Relaxed structures from a DFT study of Nb on Si's site in Si3N4 (P31c)

They can include metastable forms and reference structures, such as a clean host or a free molecule. Learned potentials proposed many of the starting structures, and made any amorphous part.

A periodic cell (N48NbSi35, charge -1, net moment 2 μB), relaxed in DD-RSH-CAM:
84
Lattice="3.8763 -6.7139 5.6197 -7.7525 0 5.6197 -3.8763 -6.7139 -5.6197" pbc="T T T"
N -3.862 -6.749 -3.984
N -2.701 -8.891 -2.619
N -6.343 -6.691 -2.58
N -2.548 -4.631 -2.598
N -5.043 -9.34 -1.292
N -8.8 -6.383 -1.25
N -1.016 -6.366 -1.262
N -1.154 -2.633 -1.269
Si -3.566 -8.41 -1.168
N -3.889 -6.683 -1.203
Si -5.517 -6.122 -1.153
Si -2.555 -5.587 -1.157
N -5.659 -4.395 -1.16
Nb -1.155 -10.164 -0.037
Si -6.173 -9.589 0
Si -7.978 -7.256 0.012
Si -0.19 -7.185 0.016
Si -5.236 -3.256 0.042
Si -2.313 -2.882 0.007
N -2.713 -8.74 0.217
N -6.331 -6.755 0.226
N -2.695 -4.564 0.218
N -5.582 -9.024 1.548
N -8.78 -7.018 1.547
N -1.054 -7.011 1.522
N -1.696 -2.312 1.535
Si -10.306 -7.86 1.641
Si -2.587 -7.835 1.613
N -5.022 -4.065 1.559
Si -1.632 -0.572 1.646
Si 0.307 -11.764 1.715
Si -5.51 -7.287 1.657
N -3.899 -6.687 1.673
Si -3.569 -5.005 1.653
N -1.129 -10.928 1.836
N -0.05 -4.513 2.427
N -3.881 -11.185 2.529
N -7.727 -4.473 2.501
Si 1.515 -3.869 2.708
Si -4.103 -12.861 2.833
Si -5.221 -10.155 2.816
Si -7.974 -6.151 2.826
Si -0.242 -6.198 2.805
Si -6.171 -3.816 2.809
Si -9.069 -3.442 2.81
Si -1.353 -3.45 2.802
Si -2.325 -10.531 2.908
N -6.506 -11.314 3.02
N -2.674 -8.831 3.032
N 1.34 -6.871 3.009
N -6.328 -6.67 3.04
N -2.634 -4.599 3.032
N -6.556 -2.137 3.02
N 2.15 -4.619 4.054
N -4.974 -9.363 4.349
N -5.543 -4.378 4.321
Si -6.483 -12.305 4.447
N -1.032 -6.4 4.355
Si 2.218 -6.247 4.367
Si -3.542 -8.397 4.452
N -3.875 -6.701 4.47
Si -5.497 -6.107 4.461
Si -2.56 -5.579 4.457
Si -7.431 -1.719 4.454
N -7.551 -8.76 5.227
N -0.009 -8.948 5.334
N -3.863 -2.216 5.302
Si -6.131 -9.569 5.61
Si -0.229 -7.262 5.633
Si -5.199 -3.256 5.586
N -6.696 -11.24 5.807
N -2.611 -8.78 5.848
N 1.425 -6.763 5.822
N -2.681 -4.559 5.835
N -6.477 -2.11 5.818
N -6.306 -6.613 5.882
N -5.496 -9.042 7.134
N -5.041 -4.075 7.089
Si -5.512 -7.301 7.248
N -1.03 -7.001 7.171
Si -2.566 -7.809 7.274
N -3.887 -6.695 7.284
Si -3.585 -4.991 7.261
N -3.881 -6.756 10.064

A periodic cell (N48NbSi35, charge -2, net moment 1 μB), relaxed in DD-RSH-CAM:
84
Lattice="3.8763 -6.7139 5.6197 -7.7525 0 5.6197 -3.8763 -6.7139 -5.6197" pbc="T T T"
N -3.886 -6.761 -3.988
N -2.736 -8.876 -2.655
N -6.344 -6.699 -2.569
N -2.551 -4.675 -2.64
N -5.04 -9.354 -1.296
N -8.783 -6.386 -1.258
N -1.017 -6.383 -1.261
N -1.158 -2.65 -1.274
Si -3.548 -8.432 -1.165
N -3.89 -6.703 -1.196
Si -2.562 -5.597 -1.187
Si -5.514 -6.129 -1.149
N -5.694 -4.406 -1.126
Nb -1.074 -10.281 -0.019
Si -6.169 -9.592 -0.004
Si -7.974 -7.259 0.008
Si -0.19 -7.22 0.018
Si -2.323 -2.888 -0.004
Si -5.247 -3.26 0.051
N -2.686 -8.792 0.208
N -6.326 -6.767 0.232
N -2.706 -4.573 0.199
N -5.583 -9.028 1.547
N -8.78 -7.027 1.539
N -1.037 -7.033 1.533
N -1.72 -2.32 1.532
Si 0.237 -11.767 1.632
Si -2.568 -7.865 1.596
Si -10.323 -7.844 1.621
Si -3.568 -5.02 1.641
N -5.022 -4.074 1.563
Si -5.503 -7.293 1.661
N -3.887 -6.704 1.664
Si -1.648 -0.583 1.651
N -1.089 -10.816 1.94
N -0.077 -4.517 2.38
N -3.877 -11.182 2.539
N -7.731 -4.48 2.496
Si 1.478 -3.84 2.653
Si -4.096 -12.86 2.829
Si -5.217 -10.15 2.821
Si -7.984 -6.156 2.825
Si -0.207 -6.204 2.814
Si -6.178 -3.823 2.806
Si -9.094 -3.464 2.8
Si -1.364 -3.457 2.792
Si -2.33 -10.508 2.942
N -6.502 -11.308 3.018
N -2.692 -8.816 3.043
N -6.328 -6.672 3.042
N -2.648 -4.599 3.029
N -6.553 -2.144 3.013
N 1.376 -6.825 3.072
N 2.082 -4.533 4.006
N -4.968 -9.345 4.346
N -5.554 -4.382 4.319
N -1.036 -6.394 4.353
Si -7.443 -1.712 4.435
Si -6.46 -12.297 4.454
Si -3.547 -8.38 4.455
N -3.881 -6.689 4.474
Si -5.509 -6.111 4.476
Si 2.291 -6.091 4.51
Si -2.562 -5.576 4.453
N -7.538 -8.789 5.222
N -0.022 -8.957 5.328
N -3.859 -2.218 5.289
Si -6.109 -9.56 5.622
Si -0.231 -7.266 5.627
Si -5.202 -3.249 5.57
N -6.596 -11.229 5.809
N -2.681 -4.558 5.833
N -6.482 -2.106 5.801
N -2.615 -8.774 5.85
N 1.4 -6.768 5.851
N -6.311 -6.623 5.897
N -5.045 -4.066 7.068
N -5.493 -9.026 7.153
N -1.032 -7.001 7.17
Si -2.571 -7.803 7.277
Si -5.521 -7.283 7.303
N -3.885 -6.687 7.281
Si -3.589 -4.986 7.263
N -3.848 -6.748 10.043

A periodic cell (N48NbSi35, charge -3), relaxed in DD-RSH-CAM:
84
Lattice="3.8763 -6.7139 5.6197 -7.7525 0 5.6197 -3.8763 -6.7139 -5.6197" pbc="T T T"
Si -5.449 -6.964 -3.974
N -3.702 -6.797 -3.999
N -2.633 -8.891 -2.583
N -2.6 -4.582 -2.592
N -6.423 -6.835 -2.485
N -1.715 -11.287 -1.387
N -5.002 -9.325 -1.269
N -1.03 -6.352 -1.26
N -5.592 -4.349 -1.301
N -1.15 -2.615 -1.259
Si -3.536 -8.369 -1.18
N -3.898 -6.657 -1.211
N -8.807 -6.394 -1.246
Si -5.534 -6.081 -1.203
Si -2.577 -5.544 -1.159
Si -6.138 -9.574 0.009
Si -7.943 -7.25 -0.001
Si -0.227 -7.191 0.032
Si -5.259 -3.264 -0.028
Si -2.302 -2.796 0.056
N -2.676 -8.654 0.217
N -6.316 -6.698 0.227
N -2.678 -4.519 0.221
Nb -1.215 -10.131 0.317
N -1.064 -6.961 1.546
N -5.049 -4.061 1.524
N -5.564 -8.997 1.557
Si -10.232 -7.903 1.65
Si -5.498 -7.252 1.65
N -8.706 -7.058 1.554
Si -3.564 -4.963 1.641
N -1.666 -2.228 1.551
N -1.425 -11.851 1.721
Si 0.276 -11.746 1.688
Si -2.593 -7.818 1.669
N -3.896 -6.639 1.68
N -3.868 -11.176 2.524
N -7.748 -4.463 2.52
N -0.017 -4.467 2.486
Si -2.196 -10.495 2.625
Si -4.091 -12.857 2.846
Si -5.182 -10.14 2.837
Si -7.971 -6.149 2.83
Si -0.236 -6.147 2.814
Si 1.57 -3.867 2.83
Si -6.179 -3.806 2.799
Si -9.099 -3.42 2.827
Si -1.341 -3.376 2.785
N -6.486 -11.31 3.015
N 1.365 -6.79 2.982
N -6.323 -6.651 3.043
N -2.625 -4.558 3.029
N -6.552 -2.13 3.022
N -2.789 -8.775 3.063
N -5.536 -4.368 4.319
Si -6.476 -12.305 4.44
N -5.041 -9.34 4.385
N -1.039 -6.387 4.353
Si 2.22 -6.224 4.381
Si -2.561 -5.558 4.446
Si -3.597 -8.385 4.476
N -3.89 -6.666 4.502
Si -5.504 -6.093 4.464
Si -7.422 -1.715 4.47
N -0.034 -8.954 5.329
N -7.633 -8.793 5.299
N -3.836 -2.222 5.319
Si -0.236 -7.277 5.625
Si -5.172 -3.27 5.608
Si -6.193 -9.586 5.658
N 1.419 -6.879 5.736
N -6.654 -11.266 5.795
N -2.635 -8.787 5.848
N -2.671 -4.544 5.834
N -6.441 -2.135 5.814
N -6.328 -6.625 5.863
N -5.488 -9.019 7.145
N -5.026 -4.083 7.136
Si -5.51 -7.283 7.237
N -1.037 -6.992 7.162
Si -2.56 -7.812 7.269
N -3.879 -6.69 7.276
Si -3.557 -4.989 7.266
N -3.877 -6.752 10.05

A periodic cell (N48NbSi35, charge -4, net moment 1 μB), relaxed in DD-RSH-CAM:
84
Lattice="3.8763 -6.7139 5.6197 -7.7525 0 5.6197 -3.8763 -6.7139 -5.6197" pbc="T T T"
Si -5.46 -6.963 -3.959
N -3.714 -6.782 -4.022
N -2.662 -8.884 -2.608
N -2.583 -4.599 -2.58
N -6.453 -6.878 -2.458
N -5.02 -9.33 -1.282
N -1.026 -6.351 -1.261
N -5.614 -4.351 -1.277
N -1.156 -2.613 -1.264
Si -3.549 -8.374 -1.183
N -3.908 -6.656 -1.223
N -8.823 -6.401 -1.249
Si -5.544 -6.077 -1.211
Si -2.577 -5.557 -1.158
Si -6.145 -9.573 0.003
Si -7.946 -7.248 -0.008
Si -0.233 -7.199 0.033
Si -5.268 -3.263 -0.027
Si -2.312 -2.798 0.049
N -2.696 -8.662 0.19
N -6.32 -6.7 0.229
N -2.684 -4.521 0.219
Nb -1.169 -10.207 0.328
N -8.708 -7.06 1.55
N -1.074 -6.947 1.536
N -5.051 -4.058 1.527
N -1.68 -2.229 1.545
N -5.578 -9.001 1.554
Si -10.249 -7.884 1.636
Si -2.575 -7.86 1.639
Si -5.494 -7.255 1.646
Si -3.569 -4.978 1.635
Si 0.231 -11.698 1.719
N -3.893 -6.651 1.67
N -1.463 -11.898 1.802
N -3.873 -11.178 2.533
N -7.75 -4.46 2.512
N -0.036 -4.469 2.46
Si -2.178 -10.482 2.606
Si -4.094 -12.854 2.85
Si -5.179 -10.141 2.836
Si -7.978 -6.148 2.828
Si -0.247 -6.15 2.802
Si 1.548 -3.856 2.8
Si -6.185 -3.803 2.793
Si -9.108 -3.423 2.821
Si -1.354 -3.379 2.776
N -6.493 -11.307 3.007
N 1.349 -6.799 2.98
N -6.326 -6.646 3.039
N -2.637 -4.56 3.024
N -6.561 -2.127 3.014
N -2.818 -8.771 3.055
N 2.148 -4.566 4.176
N -1.046 -6.384 4.348
N -5.545 -4.361 4.313
Si -6.487 -12.299 4.44
N -5.049 -9.337 4.383
Si 2.208 -6.208 4.372
Si -2.57 -5.559 4.44
Si -3.609 -8.384 4.466
N -3.899 -6.661 4.502
Si -5.513 -6.089 4.464
Si -7.433 -1.704 4.461
N -0.041 -8.95 5.328
N -7.63 -8.777 5.289
N -3.842 -2.22 5.308
Si -6.213 -9.586 5.648
Si -0.239 -7.271 5.621
Si -5.18 -3.26 5.596
N 1.413 -6.867 5.734
N -6.655 -11.268 5.788
N -2.641 -8.78 5.843
N -2.68 -4.543 5.827
N -6.448 -2.127 5.8
N -6.331 -6.605 5.868
N -5.489 -9.02 7.139
N -5.036 -4.076 7.116
Si -5.521 -7.284 7.234
N -1.045 -6.986 7.158
Si -2.568 -7.804 7.261
N -3.889 -6.685 7.271
Si -3.568 -4.983 7.262
N -3.89 -6.746 10.032

A periodic cell (N48NbSi35, charge -5), relaxed in DD-RSH-CAM:
84
Lattice="3.8763 -6.7139 5.6197 -7.7525 0 5.6197 -3.8763 -6.7139 -5.6197" pbc="T T T"
N -3.725 -6.778 -4.058
Si -5.468 -6.945 -3.944
N -2.686 -8.867 -2.624
N -2.573 -4.611 -2.571
N -6.468 -6.88 -2.452
N -1.69 -11.23 -1.486
N -5.045 -9.319 -1.297
N -1.028 -6.344 -1.256
N -1.172 -2.604 -1.267
Si -3.562 -8.377 -1.168
N -3.915 -6.659 -1.242
N -8.849 -6.414 -1.247
Si -5.55 -6.091 -1.184
N -5.628 -4.359 -1.234
Si -2.582 -5.567 -1.133
Si -6.154 -9.568 0
Si -7.964 -7.254 -0.004
Si -0.186 -7.204 0.003
Si -5.273 -3.228 -0.018
Si -2.326 -2.808 0.046
N -2.762 -8.705 0.191
N -6.355 -6.711 0.226
N -2.701 -4.51 0.22
Nb -1.193 -10.243 0.386
N -8.732 -7.053 1.547
N -0.99 -6.961 1.516
N -5.041 -3.956 1.538
N -1.691 -2.215 1.529
N -5.607 -9.004 1.555
Si -10.265 -7.882 1.624
Si -5.475 -7.235 1.644
Si -3.609 -4.996 1.639
Si 0.258 -11.715 1.728
Si -1.988 -8.413 1.651
N -3.99 -6.572 1.682
N -1.43 -11.885 1.915
N -7.756 -4.454 2.508
N -0.039 -4.452 2.454
N -3.908 -11.202 2.559
Si -2.242 -10.548 2.68
Si -5.205 -10.131 2.829
Si -7.989 -6.148 2.829
Si -0.232 -6.137 2.786
Si -6.191 -3.78 2.78
Si 1.545 -3.827 2.778
Si -9.114 -3.419 2.818
Si -1.373 -3.368 2.767
Si -4.117 -12.878 2.862
N -6.51 -11.305 3.007
N 1.368 -6.773 2.994
N -6.365 -6.673 3.048
N -2.645 -4.538 3.015
N -6.586 -2.109 3.018
N -2.753 -8.824 3.118
N -1.039 -6.365 4.334
N -5.553 -4.36 4.292
Si -6.501 -12.291 4.441
N -5.036 -9.335 4.376
Si -5.505 -6.092 4.426
Si 2.216 -6.148 4.383
Si -2.573 -5.55 4.409
Si -3.602 -8.371 4.458
N -3.891 -6.658 4.495
Si -7.454 -1.692 4.46
N -7.621 -8.786 5.236
N -0.039 -8.918 5.307
N -3.859 -2.221 5.298
Si -6.219 -9.573 5.634
Si -0.237 -7.241 5.615
Si -5.193 -3.26 5.573
N -6.648 -11.262 5.796
N -2.655 -8.758 5.849
N 1.401 -6.784 5.757
N -6.298 -6.6 5.849
N -2.684 -4.544 5.815
N -6.463 -2.126 5.789
N -5.499 -9.01 7.138
N -5.043 -4.061 7.093
Si -5.523 -7.272 7.236
N -1.052 -6.986 7.156
Si -3.577 -4.971 7.25
Si -2.58 -7.793 7.263
N -3.892 -6.671 7.274
N -3.901 -6.733 10.036
